Relaxed structures: Re3Fe3Pt2

A uniaxial stress strained Re3Fe3Pt2 along [001]. Positive strain is tensile. Indices refer to the conventional cell of the ordered crystal (Amm2). On the hexagonal axes of the simpler crystal in which Fe and Re aren't told apart, [001] is of the type <10-10>. The atoms and the rest of the lattice relaxed, so that the only stress is the imposed one.

Re3Fe3Pt2 (Amm2), -1.5% uniaxial strain along [001], spin-polarized, relaxed in PBEsol (VASP):
{"group": "Amm2", "cell": {"a": 4.24, "b": 5.429, "c": 9.106}, "sites": [["Fe", "2b", 0.5, 0, 0.841], ["Fe", "4d", 0, 0.2293, 0.9189], ["Pt", "2a", 0, 0, 0.6705], ["Pt", "2b", 0.5, 0, 0.3383], ["Re", "2a", 0, 0, 0.1616], ["Re", "4e", 0.5, 0.2401, 0.0753]]}

Re3Fe3Pt2 (Amm2), -3% uniaxial strain along [001], spin-polarized, relaxed in PBEsol (VASP):
{"group": "Amm2", "cell": {"a": 4.252, "b": 5.463, "c": 8.967}, "sites": [["Fe", "2b", 0.5, 0, 0.8395], ["Fe", "4d", 0, 0.228, 0.9183], ["Pt", "2a", 0, 0, 0.6684], ["Pt", "2b", 0.5, 0, 0.3401], ["Re", "2a", 0, 0, 0.1625], ["Re", "4e", 0.5, 0.2384, 0.0764]]}

Re3Fe3Pt2 (Amm2), -4.5% uniaxial strain along [001], spin-polarized, relaxed in PBEsol (VASP):
{"group": "Amm2", "cell": {"a": 4.263, "b": 5.506, "c": 8.828}, "sites": [["Fe", "2b", 0.5, 0, 0.8379], ["Fe", "4d", 0, 0.226, 0.9175], ["Pt", "2a", 0, 0, 0.6661], ["Pt", "2b", 0.5, 0, 0.3422], ["Re", "2a", 0, 0, 0.1634], ["Re", "4e", 0.5, 0.2364, 0.0776]]}

Re3Fe3Pt2 (Amm2), -4.5% uniaxial strain along [001], other dimensions held, spin-polarized, relaxed in PBEsol (VASP):
{"group": "Amm2", "cell": {"a": 4.226, "b": 5.401, "c": 8.828}, "sites": [["Fe", "2b", 0.5, 0, 0.8385], ["Fe", "4d", 0, 0.2297, 0.9174], ["Pt", "2a", 0, 0, 0.6685], ["Pt", "2b", 0.5, 0, 0.3403], ["Re", "2a", 0, 0, 0.1636], ["Re", "4e", 0.5, 0.2394, 0.0772]]}
